Relaxed structures: NbW2S3Te3

One point defect at a time was put into NbW2S3Te3: S vacancy (site 2 of 3); W vacancy (10-fold site). The perfect cell has 27 atoms. Its lattice was held, and the atoms relaxed.

A neutral S vacancy (site 2 of 3) in NbW2S3Te3 (Cm), 27-atom cell, relaxed in r2SCAN+rVV10:
26
Lattice="6.8454 5.128 -0.0426 -6.8454 5.128 0.0426 1.1571 5.128 8.7674" pbc="T T T"
Nb 0.03 3.389 0.115
Nb 0.03 6.867 0.115
Nb -0.009 10.256 0.187
Te 2.082 5.128 0.872
Te -4.763 6.785 1.03
Te 2.082 8.6 0.988
S -1.248 5.128 1.223
S 5.528 6.856 1.251
S -1.318 8.529 1.294
W 0.354 5.128 2.995
W 0.301 8.58 3.054
W 0.301 11.932 3.054
S 1.913 3.397 3.707
S 1.913 6.859 3.707
S 5.736 8.549 3.939
S -1.109 6.835 3.982
S -1.177 10.256 3.962
W 0.601 10.256 5.515
W 7.449 8.537 5.635
W 0.604 6.847 5.678
Te 2.567 8.577 6.381
Te 2.567 11.936 6.381
Te 2.547 5.128 6.515
Te -0.952 8.591 7.03
Te 5.871 10.256 7.041
Te -0.952 11.921 7.03

A neutral S vacancy (site 2 of 3) in NbW2S3Te3 (Cm), 27-atom cell, relaxed in rVV10:
26
Lattice="6.8612 5.2039 -0.0385 -6.8612 5.2039 0.0385 1.1658 5.2039 8.8868" pbc="T T T"
Nb 0.039 3.449 0.113
Nb 0.039 6.959 0.113
Nb -0.006 10.408 0.208
Te 2.125 5.204 0.889
Te -4.741 6.886 1.049
Te 2.12 8.725 1.01
S -1.266 5.204 1.237
S 5.531 6.964 1.263
S -1.33 8.648 1.301
W 0.353 5.204 3.039
W 0.299 8.713 3.1
W 0.299 12.103 3.1
S 1.937 3.446 3.755
S 1.937 6.962 3.755
S -1.134 6.937 4.033
S 5.727 8.675 3.994
S -1.215 10.408 4.015
W 0.6 10.408 5.582
W 0.603 6.952 5.747
W 7.464 8.66 5.709
Te 2.602 8.707 6.462
Te 2.602 12.109 6.462
Te 2.573 5.204 6.609
Te -0.975 8.716 7.131
Te 5.874 10.408 7.149
Te -0.975 12.1 7.131

A neutral W vacancy (10-fold site) in NbW2S3Te3 (Cm), 27-atom cell, relaxed in r2SCAN+rVV10:
26
Lattice="6.8454 5.128 -0.0426 -6.8454 5.128 0.0426 1.1571 5.128 8.7674" pbc="T T T"
Nb 0.012 3.419 0.071
Nb -0.018 6.824 0.192
Nb -0.018 10.269 0.192
Te 2.098 5.129 0.825
Te -4.747 6.837 0.868
Te 2.06 8.547 0.927
S 5.503 6.864 1.212
S -1.342 5.102 1.254
S -1.344 8.547 1.322
W 7.189 6.877 2.915
W 0.344 5.088 2.957
W 0.346 8.547 3.035
S 1.945 3.419 3.603
S 1.933 6.801 3.705
S 1.933 10.293 3.705
S 5.77 8.547 3.871
S -1.091 6.801 4.021
S -1.091 10.292 4.021
W 0.623 6.811 5.689
W 0.623 10.282 5.689
Te 2.592 8.547 6.451
Te 2.479 12.087 6.513
Te -4.367 10.134 6.556
Te 5.926 10.127 7.018
Te -0.998 8.547 7.07
Te -0.919 12.094 7.061

A neutral W vacancy (10-fold site) in NbW2S3Te3 (Cm), 27-atom cell, relaxed in rVV10:
26
Lattice="6.8612 5.2039 -0.0385 -6.8612 5.2039 0.0385 1.1658 5.2039 8.8868" pbc="T T T"
Nb 0.016 3.469 0.084
Nb -0.015 6.929 0.192
Nb -0.015 10.418 0.192
Te 2.133 5.207 0.846
Te -4.728 6.936 0.885
Te 2.098 8.673 0.935
S 5.506 6.962 1.231
S -1.355 5.181 1.269
S -1.363 8.673 1.325
W 0.34 5.164 3.009
W 7.201 6.979 2.971
W 0.342 8.673 3.068
S 1.96 3.469 3.668
S 1.957 6.908 3.749
S 1.957 10.438 3.749
S 5.76 8.673 3.937
S -1.12 6.911 4.071
S -1.12 10.435 4.071
W 0.624 6.924 5.755
W 0.624 10.422 5.755
Te 2.63 8.673 6.545
Te -4.344 10.309 6.638
Te 2.518 12.241 6.599
Te 5.918 10.306 7.113
Te -1.02 8.673 7.178
Te -0.943 12.244 7.152
